Relaxed structures: RbCd4As3

Biaxial strain was applied to RbCd4As3 in the (0001) plane. Positive strain is tensile. The atoms and the rest of the lattice relaxed, so that the only stress is the imposed one.

RbCd4As3 (R-3m), relaxed in PBE (VASP):
{"group": "R-3m", "cell": {"a": 4.561, "c": 37.617}, "sites": [["As", "3a", 0, 0, 0], ["As", "6c", 0, 0, 0.2312], ["Cd", "6c", 0, 0, 0.0862], ["Cd", "6c", 0, 0, 0.3026], ["Rb", "3b", 0, 0, 0.5]]}

RbCd4As3 (R-3m), -1% biaxial strain in the (0001) plane, relaxed in PBE (VASP):
{"group": "R-3m", "cell": {"a": 4.516, "c": 37.886}, "sites": [["As", "3a", 0, 0, 0], ["As", "6c", 0, 0, 0.231], ["Cd", "6c", 0, 0, 0.0861], ["Cd", "6c", 0, 0, 0.3022], ["Rb", "3b", 0, 0, 0.5]]}

RbCd4As3 (R-3m), +1% biaxial strain in the (0001) plane, relaxed in PBE (VASP):
{"group": "R-3m", "cell": {"a": 4.607, "c": 37.349}, "sites": [["As", "3a", 0, 0, 0], ["As", "6c", 0, 0, 0.2313], ["Cd", "6c", 0, 0, 0.0862], ["Cd", "6c", 0, 0, 0.303], ["Rb", "3b", 0, 0, 0.5]]}

RbCd4As3 (R-3m), +2% biaxial strain in the (0001) plane, relaxed in PBE (VASP):
{"group": "R-3m", "cell": {"a": 4.653, "c": 37.078}, "sites": [["As", "3a", 0, 0, 0], ["As", "6c", 0, 0, 0.2314], ["Cd", "6c", 0, 0, 0.0862], ["Cd", "6c", 0, 0, 0.3034], ["Rb", "3b", 0, 0, 0.5]]}

RbCd4As3 (R-3m), +2% biaxial strain in the (0001) plane, other dimensions held, relaxed in PBE (VASP):
{"group": "R-3m", "cell": {"a": 4.653, "c": 37.618}, "sites": [["As", "3a", 0, 0, 0], ["As", "6c", 0, 0, 0.2321], ["Cd", "6c", 0, 0, 0.0859], ["Cd", "6c", 0, 0, 0.3034], ["Rb", "3b", 0, 0, 0.5]]}
